Crystal record: KMgN3O6 (R3)

KMgN3O6 was derived from CsCaN3O6 (R3) by replacing Ca by Mg, then replacing Cs by K.

The geometry is from r2SCAN (our DFT code, 500 eV cutoff) under symmetry constraints. Single-point runs followed with the hybrid HSE06 (VASP). Values from PBEsol (our DFT code) and the machine-learned potential SevenNet-0 follow a separate relaxation.

Computing times, on virtual CPUs of a shared AMD EPYC server
Method | k-points | One run
r2SCAN (our DFT code) | 5×5×5 | 34 s on 1 CPU
PBEsol (our DFT code) | 5×5×5 | 24 s on 1 CPU
r2SCAN (our DFT code, second run) | 5×5×5 | 20 s on 1 CPU
TASK (VASP) | 5×5×5 | not given
HSE06 (VASP) | 3×3×3 | not given
PBE0 (our DFT code) | 3×3×3 | 35 s on 1 CPU
HSE06+BSE (VASP) | 6×6×6 | not given
SevenNet-0 | n/a | under 1 s on 1 CPU
One run is the wall time to compute the 11-atom cell from scratch, at fixed geometry with those k-points, plus any analysis of its bands, orbitals and charges, which differs between methods. The time of a method with +BSE in its name includes its semilocal bands and screening, but not the run whose gap it borrows.

Property | r2SCAN | HSE06 | PBEsol | SevenNet-0
Band gap (eV) | 3.07 | 4.59 | 2.60 | n/a
Formation energy (eV/atom) | −0.941 | n/a | −0.975 | −0.925
Volume per atom (Å³) | 12.02 | n/a | 12.10 | 13.23
Mean static permittivity | 7.0 | n/a | 7.7 | n/a
Bulk modulus (GPa) | n/a | n/a | 35 | 22
Harmonic-mean electron mass (m_e) | 3.772 | n/a | 3.552 | n/a
Long-wavelength refractive index | 1.62 | n/a | 1.67 | n/a

In r2SCAN the gap is nearly direct; the valence edge is mainly O p and N p; the conduction edge is mainly N p and O p. Local-orbital LDA in the program SIESTA disagrees on the formation energy, giving −1.311 eV/atom. Excitons were added by the Bethe-Salpeter equation (HSE06+BSE, in VASP), on r2SCAN bands moved rigidly to the gap of HSE06. In tests, such excitons' binding energies lay 10 to 90% above those of published calculations. The ions are held still. In a polar crystal their screening weakens the real binding, at times severalfold if it is well under 1 eV. HSE06's gap is often 1 to 3 eV too narrow in a wide-gap crystal, and about 1 eV in a thin film, which puts the excitons too low by as much, and an index up to 15% too high. In HSE06+BSE, the lowest direct exciton's binding energy is 3.69 eV and the lowest bright exciton's energy is 3.34 eV. The binding energy counts from the smallest direct gap, and that exciton is dark or weak.

At 0 K, r2SCAN finds no imaginary vibration at the zone centre.

The crystal is trigonal (R3). Its primitive cell in fractional coordinates:
a, b, c = 5.095, 5.095, 5.095 Å; α, β, γ = 91.15°, 91.15°, 91.15°
N 0.4854 0.9146 0.5206
N 0.5206 0.4854 0.9146
N 0.9146 0.5206 0.4854
O 0.2922 0.0659 0.5149
O 0.5149 0.2922 0.0659
O 0.0659 0.5149 0.2922
O 0.5235 0.7028 0.0281
O 0.0281 0.5235 0.7028
O 0.7028 0.0281 0.5235
Mg 0.4613 0.4613 0.4613
K 0.0038 0.0038 0.0038